Trigonal Cd2HgZn3Se6 from first principles

The starting structure is that of CdSe (P6_3mc), with 1/2 of the Cd replaced by Zn and 1/6 of the Cd replaced by Hg in one ordered arrangement.

Structure relaxed by PBEsol in the program VASP. Also run on that structure: the hybrid HSE06@PBE (GPAW) and GLLB-SC (GPAW). Relaxed separately: the machine-learned potential MACE-MPA-0+D3(BJ).

Computing times, on virtual CPUs of a shared server
Method | k-points | One run
PBEsol (VASP) | 7×7×1 | not given
GLLB-SC (GPAW) | 7×7×1 | 70 s on 2 CPUs
HSE06@PBE (GPAW) | 4×4×1 | 1.7 min on 4 CPUs
MACE-MPA-0+D3(BJ) | n/a | under 1 s on 1 CPU
One run is the wall time to compute the 12-atom cell from scratch, at fixed geometry with those k-points, plus any analysis of its bands, orbitals and charges, which differs between methods.

Spin-orbit coupling is left out of the properties listed below, though the crystal holds Hg.

The crystal is trigonal (P3m1). Its primitive cell in extended XYZ format, in Å:
12
Lattice="4.1346 0 0 -2.0673 3.5807 0 0 0 20.5716" pbc="T T T"
Zn 2.067 1.194 3.651
Zn 0 2.387 6.848
Zn 2.067 1.194 10.031
Se 2.067 1.194 6.101
Se 0 2.387 2.907
Se 2.067 1.194 12.474
Se 0 2.387 9.298
Se 2.067 1.194 19.816
Se 0 2.387 16.171
Cd 2.067 1.194 17.196
Cd 0 2.387 0.279
Hg 0 2.387 13.55

Zn has 4 Se at 2.44 to 2.50 Å; Cd has 4 Se at 2.60 to 2.63 Å; Hg has 4 Se at 2.62 Å.

Property | Method and value
Band gap (eV) | PBEsol gives 0.13, HSE06@PBE gives 1.06, GLLB-SC gives 0.85
Formation energy (eV/atom) | PBEsol gives −0.519, MACE-MPA-0+D3(BJ) gives −0.543
Volume per atom (Å³) | PBEsol gives 25.38, MACE-MPA-0+D3(BJ) gives 25.85
Bulk modulus (GPa) | MACE-MPA-0+D3(BJ) gives 54

The PBEsol gap is so narrow that the bands may be crossed or inverted.

At 0 K, MACE-MPA-0+D3(BJ) finds no imaginary vibration in a supercell of 48 atoms.